Relaxed structures: GeBiSbTe4

In GeBiSbTe4, every Te atom was replaced by S or Se. Each began in the structure of GeBiSbTe4, and the atoms and the lattice relaxed within its symmetry.

GeBiSbTe4 (I-4m2), unstable to distortion according to a learned potential, relaxed in WC (SIESTA):
{"group": "I-4m2", "cell": {"a": 6.131, "c": 11.992}, "sites": [["Bi", "2d", 0, 0.5, 0.75], ["Ge", "2a", 0, 0, 0], ["Sb", "2b", 0, 0, 0.5], ["Te", "4e", 0, 0, 0.2453], ["Te", "4f", 0, 0.5, 0.012]]}

GeBiSbS4 (I-4m2), unstable to distortion according to a learned potential, relaxed in WC (SIESTA):
{"group": "I-4m2", "cell": {"a": 5.544, "c": 10.828}, "sites": [["Bi", "2d", 0, 0.5, 0.75], ["Ge", "2a", 0, 0, 0], ["S", "4e", 0, 0, 0.2473], ["S", "4f", 0, 0.5, 0.009], ["Sb", "2b", 0, 0, 0.5]]}

GeBiSbSe4 (I-4m2), unstable to distortion according to a learned potential, relaxed in WC (SIESTA):
{"group": "I-4m2", "cell": {"a": 5.777, "c": 11.269}, "sites": [["Bi", "2d", 0, 0.5, 0.75], ["Ge", "2a", 0, 0, 0], ["Sb", "2b", 0, 0, 0.5], ["Se", "4e", 0, 0, 0.2468], ["Se", "4f", 0, 0.5, 0.0109]]}
